Relaxed structures: BaPt2Au3

One point defect at a time was put into BaPt2Au3: Ba vacancy; Pt vacancy. The perfect cell has 36 atoms. Its lattice was held, and the atoms relaxed.

BaPt2Au3 (P6/mmm), relaxed in PBEsol (GPAW):
{"group": "P6/mmm", "cell": {"a": 5.692, "c": 4.416}, "sites": [["Au", "3g", 0, 0.5, 0.5], ["Ba", "1a", 0, 0, 0], ["Pt", "2c", "1/3", "2/3", 0]]}

A neutral Ba vacancy in BaPt2Au3 (P6/mmm), 36-atom cell, relaxed in r2SCAN (VASP):
{"group": "R-3m", "cell": {"a": 9.94, "c": 26.553}, "sites": [["Au", "18h", 0.0002, 0.5001, 0.2499], ["Au", "18h", 0.0003, 0.5002, 0.9197], ["Au", "18h", 0.0024, 0.5012, 0.4181], ["Ba", "3b", 0, 0, 0.5], ["Ba", "6c", 0, 0, 0.1627], ["Ba", "6c", 0, 0, 0.3328], ["Pt", "18f", 0, 0.3153, 0], ["Pt", "18g", 0, 0.3282, 0.5]]}

A neutral Ba vacancy in BaPt2Au3 (P6/mmm), 36-atom cell, relaxed in PBEsol (GPAW):
{"group": "R-3m", "cell": {"a": 9.859, "c": 26.496}, "sites": [["Au", "18h", 0.0001, 0.5001, 0.92], ["Au", "18h", 0.0002, 0.5001, 0.2497], ["Au", "18h", 0.0021, 0.5011, 0.4183], ["Ba", "3b", 0, 0, 0.5], ["Ba", "6c", 0, 0, 0.1633], ["Ba", "6c", 0, 0, 0.3328], ["Pt", "18f", 0, 0.3132, 0], ["Pt", "18g", 0, 0.3276, 0.5]]}

A neutral Pt vacancy in BaPt2Au3 (P6/mmm), 36-atom cell, relaxed in r2SCAN (VASP):
{"group": "R32", "cell": {"a": 9.94, "c": 26.553}, "sites": [["Au", "18f", 0.0001, 0.1636, 0.4175], ["Au", "18f", 0.0019, 0.1687, 0.2504], ["Au", "18f", 0.0025, 0.1677, 0.0839], ["Ba", "9d", 0, 0.6643, 0], ["Ba", "9e", 0, 0.6737, 0.5], ["Pt", "3a", 0, 0, 0], ["Pt", "6c", 0, 0, 0.1674], ["Pt", "6c", 0, 0, 0.3335], ["Pt", "9d", 0, 0.3259, 0], ["Pt", "9e", 0, 0.3338, 0.5]]}

A neutral Pt vacancy in BaPt2Au3 (P6/mmm), 36-atom cell, relaxed in PBEsol (GPAW):
{"group": "R32", "cell": {"a": 9.859, "c": 26.496}, "sites": [["Au", "18f", 0.0001, 0.1642, 0.4179], ["Au", "18f", 0.0016, 0.1681, 0.2505], ["Au", "18f", 0.0021, 0.1676, 0.0837], ["Ba", "9d", 0, 0.6648, 0], ["Ba", "9e", 0, 0.675, 0.5], ["Pt", "3a", 0, 0, 0], ["Pt", "6c", 0, 0, 0.1672], ["Pt", "6c", 0, 0, 0.3339], ["Pt", "9d", 0, 0.3281, 0], ["Pt", "9e", 0, 0.3376, 0.5]]}
